Relaxed structures: VW3CN3

One point defect at a time was put into VW3CN3: C vacancy; W vacancy (site 1 of 3); N interstitial. The perfect cell has 32 atoms. Its lattice was held, and the atoms relaxed.

VW3CN3 (P3m1), relaxed in r2SCAN+SOC:
{"group": "P3m1", "cell": {"a": 2.852, "c": 11.222}, "sites": [["C", "1b", "1/3", "2/3", 0.7551], ["N", "1b", "1/3", "2/3", 0.2459], ["N", "1b", "1/3", "2/3", 0.5024], ["N", "1b", "1/3", "2/3", 0.9964], ["V", "1c", "2/3", "1/3", 0.8741], ["W", "1c", "2/3", "1/3", 0.1187], ["W", "1c", "2/3", "1/3", 0.3751], ["W", "1c", "2/3", "1/3", 0.6323]]}

A neutral C vacancy in VW3CN3 (P3m1), 32-atom cell, relaxed in r2SCAN:
{"group": "P3m1", "cell": {"a": 5.702, "c": 11.232}, "sites": [["C", "3d", 0.5008, 0.0016, 0.2447], ["N", "1a", 0, 0, 0.0126], ["N", "1a", 0, 0, 0.4938], ["N", "1a", 0, 0, 0.7522], ["N", "3d", 0.0009, 0.5005, 0.0015], ["N", "3d", 0.0013, 0.5006, 0.7539], ["N", "3d", 0.5004, 0.0008, 0.5015], ["V", "1c", "2/3", "1/3", 0.1258], ["V", "3d", 0.1709, 0.3417, 0.1252], ["W", "1c", "2/3", "1/3", 0.3663], ["W", "1c", "2/3", "1/3", 0.6261], ["W", "1c", "2/3", "1/3", 0.8803], ["W", "3d", 0.1649, 0.3299, 0.882], ["W", "3d", 0.1669, 0.3338, 0.624], ["W", "3d", 0.1673, 0.3345, 0.3668]]}

A neutral C vacancy in VW3CN3 (P3m1), 32-atom cell, relaxed in PBEsol:
{"group": "P3m1", "cell": {"a": 5.677, "c": 11.175}, "sites": [["C", "3d", 0.3322, 0.1661, 0.2441], ["N", "1b", "1/3", "2/3", 0.0133], ["N", "1b", "1/3", "2/3", 0.4932], ["N", "1b", "1/3", "2/3", 0.7526], ["N", "3d", 0.333, 0.1665, 0.5004], ["N", "3d", 0.3345, 0.1673, 0.754], ["N", "3d", 0.3346, 0.1673, 0.0033], ["V", "1a", 0, 0, 0.1248], ["V", "3d", 0.5039, 0.0077, 0.1241], ["W", "1a", 0, 0, 0.3668], ["W", "1a", 0, 0, 0.6261], ["W", "1a", 0, 0, 0.8803], ["W", "3d", 0.003, 0.5015, 0.8819], ["W", "3d", 0.5003, 0.0007, 0.6242], ["W", "3d", 0.5006, 0.0012, 0.3675]]}

A neutral C vacancy in VW3CN3 (P3m1), 32-atom cell, relaxed in r2SCAN+SOC:
{"group": "P3m1", "cell": {"a": 5.704, "c": 11.222}, "sites": [["C", "3d", 0.5007, 0.0014, 0.2446], ["N", "1a", 0, 0, 0.0122], ["N", "1a", 0, 0, 0.4942], ["N", "1a", 0, 0, 0.7523], ["N", "3d", 0.0008, 0.5004, 0.0016], ["N", "3d", 0.0013, 0.5006, 0.7539], ["N", "3d", 0.5004, 0.0007, 0.5013], ["V", "1c", "2/3", "1/3", 0.1258], ["V", "3d", 0.1708, 0.3416, 0.1252], ["W", "1c", "2/3", "1/3", 0.3664], ["W", "1c", "2/3", "1/3", 0.6259], ["W", "1c", "2/3", "1/3", 0.8803], ["W", "3d", 0.1651, 0.3302, 0.882], ["W", "3d", 0.1668, 0.3335, 0.624], ["W", "3d", 0.1672, 0.3343, 0.3668]]}

A neutral W vacancy (site 1 of 3) in VW3CN3 (P3m1), 32-atom cell, relaxed in r2SCAN:
{"group": "P3m1", "cell": {"a": 5.702, "c": 11.232}, "sites": [["C", "1b", "1/3", "2/3", 0.2475], ["C", "3d", 0.3364, 0.1682, 0.243], ["N", "1b", "1/3", "2/3", 0.4971], ["N", "1b", "1/3", "2/3", 0.7505], ["N", "1b", "1/3", "2/3", 0.9978], ["N", "3d", 0.3311, 0.1656, 0.7525], ["N", "3d", 0.3349, 0.1674, 0.0003], ["N", "3d", 0.3386, 0.1693, 0.5066], ["V", "1a", 0, 0, 0.1313], ["V", "3d", 0.503, 0.0061, 0.129], ["W", "1a", 0, 0, 0.6167], ["W", "1a", 0, 0, 0.8807], ["W", "3d", 0.5009, 0.0017, 0.8805], ["W", "3d", 0.5017, 0.0034, 0.3666], ["W", "3d", 0.5024, 0.0048, 0.6251]]}

A neutral W vacancy (site 1 of 3) in VW3CN3 (P3m1), 32-atom cell, relaxed in PBEsol:
{"group": "P3m1", "cell": {"a": 5.677, "c": 11.175}, "sites": [["C", "1b", "1/3", "2/3", 0.2472], ["C", "3d", 0.3364, 0.1682, 0.2429], ["N", "1b", "1/3", "2/3", 0.4956], ["N", "1b", "1/3", "2/3", 0.7504], ["N", "1b", "1/3", "2/3", 0.9998], ["N", "3d", 0.3311, 0.1655, 0.7529], ["N", "3d", 0.3347, 0.1674, 0.0025], ["N", "3d", 0.3384, 0.1692, 0.505], ["V", "1a", 0, 0, 0.1294], ["V", "3d", 0.5028, 0.0055, 0.1279], ["W", "1a", 0, 0, 0.6162], ["W", "1a", 0, 0, 0.8806], ["W", "3d", 0.5008, 0.0016, 0.8809], ["W", "3d", 0.5019, 0.0038, 0.3671], ["W", "3d", 0.5023, 0.0047, 0.6252]]}

A neutral W vacancy (site 1 of 3) in VW3CN3 (P3m1), 32-atom cell, relaxed in r2SCAN+SOC:
{"group": "P3m1", "cell": {"a": 5.704, "c": 11.222}, "sites": [["C", "1b", "1/3", "2/3", 0.2475], ["C", "3d", 0.3366, 0.1683, 0.2429], ["N", "1b", "1/3", "2/3", 0.4967], ["N", "1b", "1/3", "2/3", 0.7505], ["N", "1b", "1/3", "2/3", 0.9982], ["N", "3d", 0.3315, 0.1657, 0.7525], ["N", "3d", 0.3347, 0.1674, 0.0006], ["N", "3d", 0.3385, 0.1693, 0.5063], ["V", "1a", 0, 0, 0.1314], ["V", "3d", 0.5029, 0.0058, 0.1289], ["W", "1a", 0, 0, 0.6167], ["W", "1a", 0, 0, 0.8807], ["W", "3d", 0.5007, 0.0015, 0.8806], ["W", "3d", 0.5019, 0.0037, 0.3666], ["W", "3d", 0.5023, 0.0046, 0.625]]}

A neutral N interstitial in VW3CN3 (P3m1), 32-atom cell, relaxed in r2SCAN:
{"group": "P3m1", "cell": {"a": 5.702, "c": 11.232}, "sites": [["C", "1a", 0, 0, 0.233], ["C", "3d", 0.5017, 0.0033, 0.2376], ["N", "1a", 0, 0, 0.0035], ["N", "1a", 0, 0, 0.4436], ["N", "1a", 0, 0, 0.5586], ["N", "1a", 0, 0, 0.7696], ["N", "3d", 0.5004, 0.0009, 0.0045], ["N", "3d", 0.5016, 0.0033, 0.491], ["N", "3d", 0.5042, 0.0085, 0.762], ["V", "1c", "2/3", "1/3", 0.1237], ["V", "3d", 0.1662, 0.3324, 0.1225], ["W", "1c", "2/3", "1/3", 0.3642], ["W", "1c", "2/3", "1/3", 0.6233], ["W", "1c", "2/3", "1/3", 0.8853], ["W", "3d", 0.1689, 0.3378, 0.8849], ["W", "3d", 0.171, 0.3421, 0.3562], ["W", "3d", 0.1784, 0.3567, 0.6387]]}

A neutral N interstitial in VW3CN3 (P3m1), 32-atom cell, relaxed in PBEsol:
{"group": "P3m1", "cell": {"a": 5.677, "c": 11.175}, "sites": [["C", "1a", 0, 0, 0.2329], ["C", "3d", 0.5019, 0.0038, 0.2372], ["N", "1a", 0, 0, 0.0047], ["N", "1a", 0, 0, 0.4431], ["N", "1a", 0, 0, 0.5583], ["N", "1a", 0, 0, 0.7688], ["N", "3d", 0.5005, 0.0009, 0.0054], ["N", "3d", 0.5014, 0.0028, 0.4919], ["N", "3d", 0.5039, 0.0079, 0.7616], ["V", "1c", "2/3", "1/3", 0.1229], ["V", "3d", 0.1663, 0.3326, 0.1218], ["W", "1c", "2/3", "1/3", 0.3647], ["W", "1c", "2/3", "1/3", 0.6237], ["W", "1c", "2/3", "1/3", 0.8848], ["W", "3d", 0.1686, 0.3372, 0.8849], ["W", "3d", 0.1714, 0.3429, 0.3564], ["W", "3d", 0.1775, 0.355, 0.6388]]}

A neutral N interstitial in VW3CN3 (P3m1), 32-atom cell, relaxed in r2SCAN+SOC:
{"group": "P3m1", "cell": {"a": 5.704, "c": 11.222}, "sites": [["C", "1a", 0, 0, 0.233], ["C", "3d", 0.5018, 0.0035, 0.2377], ["N", "1a", 0, 0, 0.0035], ["N", "1a", 0, 0, 0.4434], ["N", "1a", 0, 0, 0.5585], ["N", "1a", 0, 0, 0.7692], ["N", "3d", 0.5005, 0.001, 0.0044], ["N", "3d", 0.5015, 0.0029, 0.4919], ["N", "3d", 0.5038, 0.0076, 0.7618], ["V", "1c", "2/3", "1/3", 0.1238], ["V", "3d", 0.1663, 0.3326, 0.1224], ["W", "1c", "2/3", "1/3", 0.3644], ["W", "1c", "2/3", "1/3", 0.6237], ["W", "1c", "2/3", "1/3", 0.885], ["W", "3d", 0.1685, 0.337, 0.8848], ["W", "3d", 0.1711, 0.3422, 0.3561], ["W", "3d", 0.1781, 0.3562, 0.6385]]}
